Relaxed structures: Cu2O

Films of Cu2O with (111) faces were cut to different thicknesses. Each has the bulk's composition, and bare surfaces. The in-plane lattice was held at the bulk's, and all atoms relaxed.

The (111) surface of Cu2O (Pn-3m), 4.9 Å film, relaxed in PBEsol (GPAW):
12
Lattice="6.0086 0 0 -3.0043 5.2036 0 0 0 16.6795" pbc="T T F"
O 0 3.469 6.368
Cu 0 1.808 7.101
Cu -1.439 4.3 7.101
Cu 1.439 4.3 7.101
Cu 3.004 1.735 7.272
O 0 0 7.512
O 3.004 1.735 9.167
Cu 0 0 9.407
Cu -1.439 2.638 9.579
Cu 1.439 2.638 9.579
Cu 0 5.13 9.579
O 0 3.469 10.311

The (111) surface of Cu2O (Pn-3m), 7.4 Å film, relaxed in PBEsol (GPAW):
18
Lattice="6.0086 0 0 -3.0043 5.2036 0 0 0 19.1325" pbc="T T F"
O 0 3.469 6.462
Cu 3.004 1.735 7.083
Cu 0 1.802 7.206
Cu -1.443 4.302 7.206
Cu 1.443 4.302 7.206
O 0 0 7.696
O 3.004 1.735 8.957
Cu 0 0 9.566
Cu 3.004 0 9.566
Cu -1.502 2.602 9.566
Cu 1.502 2.602 9.566
O 0 3.469 10.175
O 0 0 11.437
Cu 1.561 0.901 11.927
Cu 4.448 0.901 11.927
Cu 3.004 3.401 11.927
Cu 0 3.469 12.049
O 3.004 1.735 12.671

The (111) surface of Cu2O (Pn-3m), 9.8 Å film, relaxed in PBEsol (GPAW):
24
Lattice="6.0086 0 0 -3.0043 5.2036 0 0 0 21.5855" pbc="T T F"
O 0 3.469 6.431
Cu 3.004 1.735 7.136
Cu 0 1.809 7.171
Cu -1.438 4.299 7.171
Cu 1.438 4.299 7.171
O 0 0 7.608
O 3.004 1.735 9.013
Cu 0 0 9.463
Cu -1.499 2.604 9.63
Cu 1.499 2.604 9.63
Cu 0 5.2 9.63
O 0 3.469 10.273
O 0 0 11.312
Cu 1.499 0.866 11.956
Cu 4.509 0.866 11.956
Cu 3.004 3.473 11.956
Cu 0 3.469 12.123
O 3.004 1.735 12.572
O 0 3.469 13.978
Cu 0 1.661 14.414
Cu 3.004 1.735 14.449
Cu -1.566 4.373 14.414
Cu 1.566 4.373 14.414
O 0 0 15.154
